Monoclinic In3Ga2Al3PN7 from first principles

In3Ga2Al3PN7 was derived from In3Ga2Al3P8 (Cm; itself made from InP by substitution) by replacing 87.5% of the P by N in an ordered pattern.

We optimised the atoms and lattice with plane-wave PBEsol in VASP, keeping the symmetry. For comparison we relaxed it with the machine-learned potential PET-OMat-S.

Computing times, on virtual CPUs of a shared Intel Xeon server
Method | k-points | One run
PBEsol (VASP) | 6×4×6 | 2.9 min on 4 CPUs
r2SCAN (VASP) | 6×4×6 | 4.8 min on 6 CPUs
PET-OMat-S | n/a | under 1 s on 1 CPU
One run is the wall time to compute the 16-atom cell from scratch, at fixed geometry with those k-points, plus any analysis of its bands, orbitals and charges, which differs between methods.

The formation energy's elemental references include orthorhombic P.

Property | Method and value
Formation energy (eV/atom) | PBEsol gives −0.542, PET-OMat-S gives −0.486
Volume per atom (Å³) | PBEsol gives 13.45, PET-OMat-S gives 13.86
Bulk modulus (GPa) | PET-OMat-S gives 131

It has no band gap in PBEsol.

At 0 K, PET-OMat-S finds no imaginary vibration in a supercell of 32 atoms. Its PBEsol energy of mixing from In3Ga2Al3P8 and In3Ga2Al3N8 in the Cm structure is +76 meV/atom.

Monoclinic, Cm (No. 8), with a = 22.200 Å, b = 3.347 Å, c = 5.803 Å, β = 93.3°
Al 2a (0.3673, 0, 0.135), 2a (0.8634, 0, 0.584), 2a (0.2517, 0, 0.752)
N 2a (0.3890, 0, 0.453), 2a (0.7784, 0, 0.612), 2a (0.1650, 0, 0.747), 2a (0.5430, 0, 0.859), 2a (0.2842, 0, 0.063), 2a (0.6545, 0, 0.208), 2a (0.0285, 0, 0.344)
P 2a (0.9130, 0, 0.944)
Ga 2a (0.0160, 0, 0.010), 2a (0.6317, 0, 0.881)
In 2a (0.7493, 0, 0.245), 2a (0.1243, 0, 0.397), 2a (0.4907, 0, 0.515)

In has 4 N at 2.10 to 2.27 Å.